Crystal record: GaSnBi (I4mm)

The starting structure is a calculated one from the Alexandria database (agm001832665).

How was it computed?
The geometry is from r2SCAN (our DFT code, 500 eV cutoff) under symmetry constraints. Single-point runs followed with the hybrid HISS+SOC (our DFT code). Values from PBEsol (our DFT code) and r2SCAN+SOC (our DFT code) follow a separate relaxation.

Computing times, on virtual CPUs of a shared AMD EPYC server
Method | k-points | One run
r2SCAN (our DFT code) | 11×11×11 | 51 s on 1 CPU
r2SCAN (VASP) | 11×11×11 | not given
PBEsol (our DFT code) | 11×11×11 | 36 s on 1 CPU
MVS (VASP) | 11×11×11 | not given
r2SCAN+SOC (our DFT code) | 11×11×11 | 74 s on 2 CPUs
HISS+SOC (our DFT code) | 10×10×10 | 2.6 min on 16 CPUs
HSE06 (our DFT code) | 10×10×10 | 2 min on 8 CPUs
One run is the wall time to compute the 3-atom cell from scratch, at fixed geometry with those k-points, plus any analysis of its bands, orbitals and charges, which differs between methods.

The Fermi velocity is from interpolated bands, which at times puts it 10 to 20% too low. HISS+SOC tends to make a metal's bands too wide and its moments too large, so a GGA is often nearer to measurement. HISS is a doubly range-separated hybrid on PBE, with exact exchange only at middle range. The density of states is a broadened average over interpolated bands, and can be 20% or more from the value at the Fermi level itself.

Where are the atoms?
The crystal is tetragonal (I4mm). Its primitive cell in POSCAR format:
GaSnBi
1.0
-3.4748 0 0
0 3.4748 0
1.7374 -1.7374 -6.4292
Ga Sn Bi
1 1 1
Direct
0.9988 0.9988 0.9976
0.6396 0.6396 0.2792
0.3426 0.3426 0.6852

What is known of its stability?
At 0 K, PBEsol finds no imaginary vibration at the zone centre, though the machine-learned potential PET-OMat-S finds a vibration that is very soft or unstable. In r2SCAN it is unstable against its elements.

What does the calculation predict?
Property | r2SCAN | PBEsol | r2SCAN+SOC | HISS+SOC
Formation energy (eV/atom) | 0.222 | 0.044 | 0.227 | n/a
Volume per atom (Å³) | 25.88 | 25.05 | 26.15 | n/a
Bulk modulus (GPa) | n/a | 56 | n/a | n/a
Density of states at E_F (states/eV per atom) | 0.50 | 0.51 | 0.50 | 0.49
Highest phonon at Γ (cm⁻¹) | n/a | 119 | n/a | n/a
Mean Fermi velocity (10⁵ m/s) | 11.5 | 11.4 | 10.1 | 10.3

It has no band gap in r2SCAN, and the states at the Fermi level are mainly Bi p and Sn p. It has none in HISS+SOC or HSE06 either.